Relaxed structures: B2NP

In B2NP, every P atom was replaced by As or Sb. Each began in the structure of B2NP, and the atoms and the lattice relaxed within its symmetry.

B2NAs (Pmm2), unstable to distortion according to a learned potential, relaxed in PBE+D3(BJ) (GPAW):
{"group": "Pmm2", "cell": {"a": 2.91, "b": 6.681, "c": 5.195}, "sites": [["As", "1a", 0, 0, 0.2519], ["As", "1b", 0, 0.5, 0.7562], ["B", "1a", 0, 0, 0.6304], ["B", "1b", 0, 0.5, 0.1347], ["B", "1c", 0.5, 0, 0.0264], ["B", "1d", 0.5, 0.5, 0.5307], ["N", "1c", 0.5, 0, 0.7494], ["N", "1d", 0.5, 0.5, 0.2537]]}

B2NSb (Amm2), unstable to distortion according to a learned potential, relaxed in PBE+D3(BJ) (GPAW):
{"group": "Amm2", "cell": {"a": 2.842, "b": 6.483, "c": 5.819}, "sites": [["B", "2a", 0, 0, 0.6472], ["B", "2b", 0.5, 0, 0.996], ["N", "2b", 0.5, 0, 0.752], ["Sb", "2a", 0, 0, 0.2715]]}
